Relaxed structures: GeO2

The outermost plane of O on both faces of a (001) film of GeO2 was replaced by S, Se or Te. The film has 33 atoms in its cell. They relaxed, at the in-plane lattice that an earlier step gave it.

A (001) film of GeO2, about 10 Å thick, relaxed in PBEsol:
33
Lattice="7.3802 0 0 0 4.3341 0 0 0 22.4498" pbc="T T F"
O 4.833 1.174 6.477
O 2.089 2.961 6.802
O 0.157 0.603 7.098
Ge 3.52 2.053 7.286
Ge 5.899 0.206 7.664
O 4.487 3.351 8.086
Ge 1.264 3.907 8.143
O 2.718 0.873 8.378
O 6.962 3.196 8.664
O 5.327 1.03 9.181
O 2.225 3.26 9.651
Ge 3.783 4.283 9.706
O 0.576 1.228 10.111
Ge 6.428 2.208 10.195
O 4.873 3.155 10.686
O 3.242 1.087 11.02
Ge 1.659 2.167 11.225
O 0.077 3.248 11.429
O 5.826 1.179 11.764
Ge 4.271 2.126 12.255
O 2.743 3.106 12.339
Ge 6.916 0.051 12.744
O 1.094 1.074 12.799
O 5.372 3.304 13.268
O 3.737 1.138 13.786
O 0.6 3.461 14.072
Ge 2.055 0.427 14.307
O 6.212 0.984 14.364
Ge 4.801 4.129 14.786
Ge 7.18 2.281 15.164
O 3.162 3.731 15.352
O 1.23 1.373 15.648
O 5.866 3.16 15.973

A (001) film of GeO2, about 10 Å thick, with S for the outermost O, relaxed in PBEsol:
33
Lattice="7.3802 0 0 0 4.3341 0 0 0 22.4968" pbc="T T F"
S 4.743 1.198 5.932
O 1.891 3.125 6.966
O 0.111 0.748 7.251
Ge 3.316 2.186 7.286
Ge 5.87 0.159 7.684
O 4.405 3.354 8.162
Ge 1.19 4.121 8.356
O 2.714 0.961 8.464
O 6.91 3.238 8.722
O 5.291 1.049 9.176
Ge 3.789 4.315 9.75
O 2.204 3.333 9.763
O 0.584 1.22 10.064
Ge 6.402 2.189 10.196
O 4.867 3.171 10.74
O 3.249 1.127 11.073
Ge 1.659 2.167 11.248
O 0.07 3.207 11.424
O 5.833 1.163 11.756
Ge 4.297 2.145 12.301
O 2.735 3.114 12.433
Ge 6.91 0.019 12.747
O 1.115 1.002 12.734
O 5.408 3.286 13.321
O 3.79 1.096 13.774
O 0.605 3.373 14.032
Ge 2.129 0.213 14.141
O 6.294 0.98 14.335
Ge 4.829 4.175 14.812
Ge 0.003 2.148 15.21
O 3.208 3.586 15.245
O 1.428 1.209 15.53
S 5.956 3.136 16.564

A (001) film of GeO2, about 10 Å thick, with Se for the outermost O, relaxed in PBEsol:
33
Lattice="7.3802 0 0 0 4.3341 0 0 0 22.4968" pbc="T T F"
Se 4.707 1.197 5.783
O 1.83 3.175 7.015
O 0.087 0.788 7.283
Ge 3.252 2.227 7.286
Ge 5.859 0.143 7.679
O 4.381 3.354 8.173
Ge 1.16 4.191 8.418
O 2.71 0.986 8.481
O 6.893 3.251 8.736
O 5.28 1.051 9.17
O 2.197 3.352 9.791
Ge 3.788 4.325 9.755
O 0.584 1.215 10.044
Ge 6.39 2.185 10.187
O 4.863 3.176 10.749
O 3.251 1.141 11.083
Ge 1.659 2.167 11.248
O 0.068 3.193 11.414
O 5.836 1.158 11.748
Ge 4.309 2.149 12.309
O 2.735 3.119 12.453
Ge 6.911 0.009 12.742
O 1.122 0.982 12.706
O 5.419 3.284 13.327
O 3.806 1.083 13.761
O 0.608 3.348 14.016
Ge 2.159 0.144 14.079
O 6.319 0.98 14.324
Ge 4.84 4.191 14.818
Ge 0.067 2.107 15.211
O 3.232 3.546 15.213
O 1.489 1.159 15.482
Se 5.992 3.137 16.714

A (001) film of GeO2, about 10 Å thick, with Te for the outermost O, relaxed in PBEsol:
33
Lattice="7.3802 0 0 0 4.3341 0 0 0 22.4968" pbc="T T F"
Te 4.685 1.161 5.548
O 1.776 3.217 7.049
O 0.075 0.824 7.318
Ge 3.195 2.261 7.277
Ge 5.863 0.11 7.673
O 4.358 3.345 8.179
O 2.711 1.005 8.488
Ge 1.144 4.242 8.464
O 6.887 3.254 8.746
O 5.277 1.044 9.159
O 2.192 3.367 9.808
Ge 3.789 4.332 9.753
O 0.583 1.21 10.037
Ge 6.379 2.178 10.182
O 4.861 3.179 10.754
O 3.254 1.152 11.086
Ge 1.659 2.167 11.248
O 0.065 3.182 11.41
O 5.838 1.155 11.743
Ge 4.32 2.156 12.314
O 2.736 3.124 12.46
Ge 6.91 0.002 12.743
O 1.127 0.967 12.688
O 5.422 3.29 13.338
O 3.813 1.08 13.75
Ge 2.175 0.092 14.033
O 0.608 3.329 14.009
O 6.341 0.989 14.318
Ge 4.836 4.224 14.824
Ge 0.124 2.073 15.22
O 3.244 3.51 15.179
O 1.543 1.117 15.448
Te 6.014 3.173 16.949
